Relaxed structures: ZnS

Superlattices of ZnS and ZnSe were built with (0001) interfaces. Each has n planes of S and then n of Se, and n was varied. Each stands free: its atoms and lattice relaxed, so the two kinds of layer share one in-plane lattice. The two pure crystals are given unstrained, in the same structure.

Zn2SeS (P3m1), 2 + 2 superlattice, relaxed in PBE (VASP):
{"group": "P3m1", "cell": {"a": 3.951, "c": 12.944}, "sites": [["S", "1a", 0, 0, 0.6827], ["S", "1c", "2/3", "1/3", 0.4434], ["Se", "1a", 0, 0, 0.1915], ["Se", "1b", "1/3", "2/3", 0.9316], ["Zn", "1a", 0, 0, 0.0004], ["Zn", "1a", 0, 0, 0.5001], ["Zn", "1b", "1/3", "2/3", 0.7394], ["Zn", "1c", "2/3", "1/3", 0.261]]}

Zn2SeS (P3m1), 4 + 4 superlattice, relaxed in PBE (VASP):
{"group": "P3m1", "cell": {"a": 3.951, "c": 25.884}, "sites": [["S", "1a", 0, 0, 0.0965], ["S", "1a", 0, 0, 0.3362], ["S", "1b", "1/3", "2/3", 0.9768], ["S", "1c", "2/3", "1/3", 0.2165], ["Se", "1a", 0, 0, 0.5907], ["Se", "1a", 0, 0, 0.8509], ["Se", "1b", "1/3", "2/3", 0.4607], ["Se", "1c", "2/3", "1/3", 0.721], ["Zn", "1a", 0, 0, 0.0052], ["Zn", "1a", 0, 0, 0.2449], ["Zn", "1a", 0, 0, 0.4951], ["Zn", "1a", 0, 0, 0.7553], ["Zn", "1b", "1/3", "2/3", 0.3645], ["Zn", "1b", "1/3", "2/3", 0.8857], ["Zn", "1c", "2/3", "1/3", 0.1251], ["Zn", "1c", "2/3", "1/3", 0.6251]]}
